Relaxed structures: La2PdPtGa2N2

In La2PdPtGa2N2, every Ga atom was replaced by Al or In. Each began in the structure of La2PdPtGa2N2, and the atoms and the lattice relaxed within its symmetry.

La2PdPtGa2N2 (P21/m), relaxed in r2SCAN (VASP):
{"group": "P2_1/m", "cell": {"a": 7.908, "b": 3.959, "c": 9.006, "beta": 90.07}, "sites": [["Ga", "2e", 0.1254, 0.25, 0.8332], ["Ga", "2e", 0.3747, 0.75, 0.1668], ["La", "2e", 0.1242, 0.25, 0.3563], ["La", "2e", 0.3745, 0.75, 0.6426], ["N", "2e", 0.125, 0.25, 0.6173], ["N", "2e", 0.3742, 0.75, 0.3825], ["Pd", "2e", 0.3764, 0.25, 0.9999], ["Pt", "2e", 0.126, 0.75, 0.9993]]}

La2PdPtGa2N2 (P21/m), relaxed in PBEsol (VASP):
{"group": "P2_1/m", "cell": {"a": 7.813, "b": 3.913, "c": 8.995, "beta": 90.05}, "sites": [["Ga", "2e", 0.1259, 0.25, 0.8305], ["Ga", "2e", 0.3754, 0.75, 0.169], ["La", "2e", 0.1244, 0.25, 0.357], ["La", "2e", 0.3745, 0.75, 0.6417], ["N", "2e", 0.125, 0.25, 0.6162], ["N", "2e", 0.3744, 0.75, 0.3833], ["Pd", "2e", 0.3762, 0.25, 0.0002], ["Pt", "2e", 0.1259, 0.75, 0.9994]]}

La2PdPtAl2N2 (P21/m), relaxed in PBEsol (VASP):
{"group": "P2_1/m", "cell": {"a": 7.851, "b": 3.93, "c": 8.871, "beta": 90.02}, "sites": [["Al", "2e", 0.1249, 0.25, 0.8333], ["Al", "2e", 0.3746, 0.75, 0.167], ["La", "2e", 0.1242, 0.25, 0.3566], ["La", "2e", 0.3742, 0.75, 0.6422], ["N", "2e", 0.1253, 0.25, 0.6227], ["N", "2e", 0.3749, 0.75, 0.3771], ["Pd", "2e", 0.3764, 0.25, 0.9999], ["Pt", "2e", 0.1264, 0.75, 0.9994]]}

La2PdPtIn2N2 (P21/m), relaxed in PBEsol (VASP):
{"group": "P2_1/m", "cell": {"a": 7.749, "b": 3.876, "c": 10.188, "beta": 90.09}, "sites": [["In", "2e", 0.1299, 0.25, 0.8222], ["In", "2e", 0.3789, 0.75, 0.1782], ["La", "2e", 0.1246, 0.25, 0.3775], ["La", "2e", 0.3749, 0.75, 0.6211], ["N", "2e", 0.1242, 0.25, 0.6035], ["N", "2e", 0.3733, 0.75, 0.3965], ["Pd", "2e", 0.3756, 0.25, 0.0021], ["Pt", "2e", 0.1249, 0.75, 0.0021]]}

La2PdPtAl2N2 (P21/m), held on the lattice of La2PdPtGa2N2, relaxed in r2SCAN (VASP):
{"group": "P2_1/m", "cell": {"a": 7.908, "b": 3.959, "c": 9.006, "beta": 90.06}, "sites": [["Al", "2e", 0.124, 0.25, 0.8349], ["Al", "2e", 0.3737, 0.75, 0.166], ["La", "2e", 0.124, 0.25, 0.3576], ["La", "2e", 0.3741, 0.75, 0.6414], ["N", "2e", 0.125, 0.25, 0.6259], ["N", "2e", 0.3746, 0.75, 0.3743], ["Pd", "2e", 0.3768, 0.25, 0.9996], ["Pt", "2e", 0.1266, 0.75, 0.999]]}

La2PdPtAl2N2 (P21/m), held on the lattice of La2PdPtGa2N2, relaxed in PBEsol (VASP):
{"group": "P2_1/m", "cell": {"a": 7.813, "b": 3.913, "c": 8.995, "beta": 90.05}, "sites": [["Al", "2e", 0.1249, 0.25, 0.8329], ["Al", "2e", 0.3746, 0.75, 0.1676], ["La", "2e", 0.1242, 0.25, 0.3584], ["La", "2e", 0.3742, 0.75, 0.6405], ["N", "2e", 0.1251, 0.25, 0.6238], ["N", "2e", 0.3747, 0.75, 0.3762], ["Pd", "2e", 0.3766, 0.25, 0], ["Pt", "2e", 0.1265, 0.75, 0.9993]]}
